PtNi6Au (P4/mmm)

This crystal was modelled from RhNi6Cu (P4/mmm) by replacing Cu by Au, then replacing Rh by Pt.

How was it computed?
VASP relaxed the cell in PBEsol, with PBE PAW potentials (Ni, Pt, Au), a 450 eV cutoff, Gaussian smearing of 0.1 eV. A copy was also relaxed with the machine-learned potential PET-OMat-S.

Computing times, on virtual CPUs of a shared Intel Xeon server
Method | k-points | One run
PBEsol (VASP) | 11×11×6 | not given
r2SCAN (VASP) | 11×11×6 | not given
PET-OMat-S | n/a | under 1 s on 1 CPU
PBEsol+DMFT (w2dynamics) | 14×14×6 | 13 min on 16 CPUs
One run is the wall time to compute the 8-atom cell from scratch, at fixed geometry with those k-points, plus any analysis of its bands, orbitals and charges, which differs between methods. DMFT's k-points and times are for primitive cells, which can have fewer atoms, and one run covers its bands and all the iterations of its loop.

The anisotropy is the energy with the spins across an axis, as a mean over such directions, less that with them along it. Here that axis is the crystal's main axis of symmetry. It is the spin-orbit part alone, with no dipolar or shape energy, for a perfectly ordered crystal at 0 K, from the magnetic force theorem on a finer k-mesh than the one listed (in the first method, 18×18×9). In tests on 17 metals, PBEsol gave the measured sign for 16, but came within a factor of two for only 10. Bulk PtNi6Au was computed with parallel spins. At its relaxed geometry under PBEsol, one antiparallel start ends about 40 meV per magnetic atom higher, and no other order was tried.

What does the calculation predict?
Formation energy (eV/atom): PBEsol gives 0.001, PET-OMat-S gives 0.000
Spin moment per atom (μB): PBEsol gives 0.49
Volume per atom (Å³): PBEsol gives 11.85, PET-OMat-S gives 12.34
Magnetocrystalline anisotropy (positive for an easy axis), in meV/atom: PBEsol gives −0.078

It has no band gap in PBEsol, and the states at the Fermi level are mainly Ni d. Dynamical mean-field theory (PBEsol+DMFT in w2dynamics; U = 8.5 eV and J = 0.93 eV on Ni d) describes the paramagnet at 600 K. Such results depend on U and J. The paramagnet is a Fermi liquid. It has a mass enhancement of 2.2 and no large unscreened d moment.

What is known of its stability?
At 0 K, PET-OMat-S finds no imaginary vibration in a supercell of 32 atoms.

Where are the atoms?
data_PtNi6Au
_symmetry_space_group_name_H-M 'P4/mmm'
_symmetry_Int_Tables_number 123
_cell_length_a 3.62
_cell_length_b 3.62
_cell_length_c 7.233
_cell_angle_alpha 90
_cell_angle_beta 90
_cell_angle_gamma 90
loop_
_atom_site_label
_atom_site_fract_x
_atom_site_fract_y
_atom_site_fract_z
Ni1 0 0 0
Ni2 0 0 0.5
Ni3 0 0.5 0.2446
Au1 0.5 0.5 0.5
Pt1 0.5 0.5 0